Computed properties of Zr3ScAg4Ga4 (C2/m)

Zr3ScAg4Ga4 was built from ScAgGa (P63/mmc) by replacing 75% of the Sc by Zr in an ordered pattern.

Structure relaxed by r2SCAN in a DFT program. Relaxed separately: the hybrid HISS, PBEsol and the machine-learned potential PET-OMat-S.

Computing times, on virtual CPUs of a shared AMD EPYC server
Method | k-points | One run
r2SCAN | 8×8×8 | 2.7 min on 2 CPUs
PBEsol | 8×8×8 | 2 min on 2 CPUs
HISS | 8×8×8 | 1.7 min on 16 CPUs
PET-OMat-S | n/a | under 1 s on 1 CPU
One run is the wall time to compute the 12-atom cell from scratch, at fixed geometry with those k-points, plus any analysis of its bands, orbitals and charges, which differs between methods.

HISS tends to make a metal's bands too wide and its moments too large, so a GGA is often nearer to measurement. HISS is a doubly range-separated hybrid on PBE, with exact exchange only at middle range. The density of states is a broadened average over interpolated bands, and can be 20% or more from the value at the Fermi level itself.

data_Zr3ScAg4Ga4
_symmetry_space_group_name_H-M 'C2/m'
_symmetry_Int_Tables_number 12
_cell_length_a 14.797
_cell_length_b 4.487
_cell_length_c 7.787
_cell_angle_alpha 90
_cell_angle_beta 121.69
_cell_angle_gamma 90
loop_
_atom_site_label
_atom_site_fract_x
_atom_site_fract_y
_atom_site_fract_z
Sc1 0 0 0
Zr1 0 0.5 0.5
Zr2 0.2536 0 0.2587
Ga1 0.3659 0 0.0339
Ga2 0.1224 0 0.4569
Ag1 0.1242 0 0.7952
Ag2 0.6254 0 0.2874

Property | r2SCAN | HISS | PBEsol | PET-OMat-S
Formation energy (eV/atom) | −0.366 | n/a | −0.396 | −0.348
Volume per atom (Å³) | 18.33 | 18.41 | 17.79 | 18.59
Bulk modulus (GPa) | n/a | n/a | 113 | 94
Density of states within 0.4 eV of E_F (states/eV per atom) | 0.63 | 0.46 | 0.66 | n/a
Shear modulus (GPa) | n/a | n/a | 55 | 41
Debye temperature from elasticity (K) | n/a | n/a | 334 | 291

It has no band gap in r2SCAN. It has none in HISS either.

At 0 K, r2SCAN finds a vibration that is very soft or unstable, though PBEsol finds no imaginary vibration at the zone centre.